Computed properties of Sr9PN5 (Cm)

This crystal was built from Ca3N2 (C2/m) by replacing Ca by Sr, then replacing 16.7% of the N by P in an ordered pattern.

Method
We optimised the atoms and lattice with plane-wave HSE06 in our DFT code, keeping the symmetry. For comparison we relaxed it with r2SCAN (our DFT code).

Computing times, on virtual CPUs of a shared AMD EPYC server
Method | k-points | One run
HSE06 (our DFT code) | 4×4×2 | 2.2 min on 2 CPUs
r2SCAN (our DFT code) | 6×6×3 | 2.5 min on 1 CPU
PBE0 (our DFT code) | 4×4×2 | 2 min on 2 CPUs
One run is the wall time to compute the 15-atom cell from scratch, at fixed geometry with those k-points, plus any analysis of its bands, orbitals and charges, which differs between methods. Semilocal runs correct the energies, forces and stresses of HSE06 (our DFT code) and PBE0 (our DFT code) for a coarse k-mesh, and a single run's time leaves them out.

The formation energy's elemental references include orthorhombic P. The HSE06 k-mesh is coarse, which can put its gap about 0.05 eV off.

Properties
Property | HSE06 | r2SCAN
Band gap (eV) | 1.09 | 0.81
Formation energy (eV/atom) | −0.512 | −0.709
Volume per atom (Å³) | 23.29 | 23.35

In HSE06 the gap is direct. PBE0 typically makes a semiconductor's gap 0.5 eV too wide. The hybrid PBE0 in our DFT code disagrees on the band gap, giving 1.75 eV. LDA in the program VASP disagrees on the band gap, giving 0.33 eV.

Stability
At 0 K, HSE06 finds no imaginary vibration at the zone centre. Its HSE06 energy of mixing from Sr3N2 and Sr3P2 in the C2/m structure is +29 meV/atom.

Structure
data_Sr9PN5
_symmetry_space_group_name_H-M 'Cm'
_symmetry_Int_Tables_number 8
_cell_length_a 16.445
_cell_length_b 4.122
_cell_length_c 10.447
_cell_angle_alpha 90
_cell_angle_beta 99.32
_cell_angle_gamma 90
loop_
_atom_site_label
_atom_site_fract_x
_atom_site_fract_y
_atom_site_fract_z
P1 0.857 0 0.5219
N1 0.1336 0 0.4764
N2 0.8323 0 0.9022
N3 0.1814 0 0.125
N4 0.539 0 0.8094
N5 0.4784 0 0.1807
Sr1 0.002 0 0.9988
Sr2 0.9806 0 0.333
Sr3 0.0313 0 0.6689
Sr4 0.6863 0 0.5999
Sr5 0.2674 0 0.3679
Sr6 0.6783 0 0.9576
Sr7 0.3346 0 0.0571
Sr8 0.6247 0 0.2488
Sr9 0.373 0 0.7525